Relaxed structures: YCuO2

In YCuO2, one Cu atom in 8 was replaced by Na, V or W. All runs used one cell of 32 atoms, in which the atoms and the lattice relaxed.

Na substituting for Cu in YCuO2 (P63/mmc), 1 in 8, relaxed in r2SCAN:
{"group": "P-6m2", "cell": {"a": 7.038, "c": 11.526}, "sites": [["Cu", "1f", "2/3", "1/3", 0.5], ["Cu", "3j", 0.5089, 0.0179, 0], ["Cu", "3k", 0.1798, 0.3595, 0.5], ["Na", "1a", 0, 0, 0], ["O", "2g", 0, 0, 0.1802], ["O", "2i", "2/3", "1/3", 0.3446], ["O", "6n", 0.1744, 0.3487, 0.3426], ["O", "6n", 0.5046, 0.0093, 0.1575], ["Y", "2h", "1/3", "2/3", 0.2396], ["Y", "6n", 0.3314, 0.1657, 0.2591]]}

Na substituting for Cu in YCuO2 (P63/mmc), 1 in 8, relaxed in PBEsol:
{"group": "P-6m2", "cell": {"a": 6.999, "c": 11.454}, "sites": [["Cu", "1f", "2/3", "1/3", 0.5], ["Cu", "3j", 0.5106, 0.0212, 0], ["Cu", "3k", 0.1829, 0.3658, 0.5], ["Na", "1a", 0, 0, 0], ["O", "2g", 0, 0, 0.1812], ["O", "2i", "2/3", "1/3", 0.3445], ["O", "6n", 0.1751, 0.3501, 0.3423], ["O", "6n", 0.5053, 0.0107, 0.1578], ["Y", "2h", "1/3", "2/3", 0.2379], ["Y", "6n", 0.3313, 0.1656, 0.2599]]}

Na substituting for Cu in YCuO2 (P63/mmc), 1 in 8, relaxed in r2SCAN+rVV10:
{"group": "P-6m2", "cell": {"a": 7.012, "c": 11.505}, "sites": [["Cu", "1f", "2/3", "1/3", 0.5], ["Cu", "3j", 0.5098, 0.0195, 0], ["Cu", "3k", 0.1808, 0.3615, 0.5], ["Na", "1a", 0, 0, 0], ["O", "2g", 0, 0, 0.1801], ["O", "2i", "2/3", "1/3", 0.3448], ["O", "6n", 0.1748, 0.3497, 0.3426], ["O", "6n", 0.5051, 0.0103, 0.1574], ["Y", "2h", "1/3", "2/3", 0.2383], ["Y", "6n", 0.3314, 0.1657, 0.2595]]}

V substituting for Cu in YCuO2 (P63/mmc), 1 in 8, spin-polarized, relaxed in r2SCAN:
{"group": "P-6m2", "cell": {"a": 7.09, "c": 11.329}, "sites": [["Cu", "1f", "2/3", "1/3", 0.5], ["Cu", "3j", 0.5038, 0.0076, 0], ["Cu", "3k", 0.1655, 0.3311, 0.5], ["O", "2g", 0, 0, 0.16], ["O", "2i", "2/3", "1/3", 0.341], ["O", "6n", 0.1665, 0.333, 0.3403], ["O", "6n", 0.5008, 0.0016, 0.1616], ["V", "1a", 0, 0, 0], ["Y", "2h", "1/3", "2/3", 0.2475], ["Y", "6n", 0.3368, 0.1684, 0.2518]]}

V substituting for Cu in YCuO2 (P63/mmc), 1 in 8, spin-polarized, relaxed in PBEsol:
{"group": "P-6m2", "cell": {"a": 7.054, "c": 11.239}, "sites": [["Cu", "1f", "2/3", "1/3", 0.5], ["Cu", "3j", 0.504, 0.0081, 0], ["Cu", "3k", 0.1652, 0.3305, 0.5], ["O", "2g", 0, 0, 0.1594], ["O", "2i", "2/3", "1/3", 0.3404], ["O", "6n", 0.1664, 0.3328, 0.3397], ["O", "6n", 0.5006, 0.0013, 0.162], ["V", "1a", 0, 0, 0], ["Y", "2h", "1/3", "2/3", 0.2474], ["Y", "6n", 0.3371, 0.1685, 0.2516]]}

V substituting for Cu in YCuO2 (P63/mmc), 1 in 8, spin-polarized, relaxed in r2SCAN+rVV10:
{"group": "P-6m2", "cell": {"a": 7.065, "c": 11.311}, "sites": [["Cu", "1f", "2/3", "1/3", 0.5], ["Cu", "3j", 0.5038, 0.0076, 0], ["Cu", "3k", 0.1657, 0.3315, 0.5], ["O", "2g", 0, 0, 0.16], ["O", "2i", "2/3", "1/3", 0.3411], ["O", "6n", 0.1666, 0.3332, 0.3403], ["O", "6n", 0.5008, 0.0017, 0.1614], ["V", "1a", 0, 0, 0], ["Y", "2h", "1/3", "2/3", 0.2473], ["Y", "6n", 0.3367, 0.1684, 0.2519]]}

W substituting for Cu in YCuO2 (P63/mmc), 1 in 8, spin-polarized, relaxed in r2SCAN:
{"group": "P-6m2", "cell": {"a": 7.106, "c": 11.327}, "sites": [["Cu", "1f", "2/3", "1/3", 0.5], ["Cu", "3j", 0.5052, 0.0105, 0], ["Cu", "3k", 0.1654, 0.3308, 0.5], ["O", "2g", 0, 0, 0.1636], ["O", "2i", "2/3", "1/3", 0.3414], ["O", "6n", 0.1663, 0.3326, 0.3401], ["O", "6n", 0.5012, 0.0025, 0.1627], ["W", "1a", 0, 0, 0], ["Y", "2h", "1/3", "2/3", 0.2469], ["Y", "6n", 0.3398, 0.1699, 0.2524]]}

W substituting for Cu in YCuO2 (P63/mmc), 1 in 8, spin-polarized, relaxed in PBEsol:
{"group": "P-6m2", "cell": {"a": 7.068, "c": 11.245}, "sites": [["Cu", "1f", "2/3", "1/3", 0.5], ["Cu", "3j", 0.5057, 0.0115, 0], ["Cu", "3k", 0.1642, 0.3285, 0.5], ["O", "2g", 0, 0, 0.1638], ["O", "2i", "2/3", "1/3", 0.341], ["O", "6n", 0.1663, 0.3326, 0.3397], ["O", "6n", 0.5012, 0.0025, 0.1631], ["W", "1a", 0, 0, 0], ["Y", "2h", "1/3", "2/3", 0.2465], ["Y", "6n", 0.3401, 0.17, 0.2524]]}

W substituting for Cu in YCuO2 (P63/mmc), 1 in 8, spin-polarized, relaxed in r2SCAN+rVV10:
{"group": "P-6m2", "cell": {"a": 7.079, "c": 11.311}, "sites": [["Cu", "1f", "2/3", "1/3", 0.5], ["Cu", "3j", 0.5057, 0.0113, 0], ["Cu", "3k", 0.1656, 0.3313, 0.5], ["O", "2g", 0, 0, 0.1637], ["O", "2i", "2/3", "1/3", 0.3416], ["O", "6n", 0.1665, 0.3331, 0.3402], ["O", "6n", 0.5014, 0.0028, 0.1626], ["W", "1a", 0, 0, 0], ["Y", "2h", "1/3", "2/3", 0.2462], ["Y", "6n", 0.3397, 0.1698, 0.2526]]}
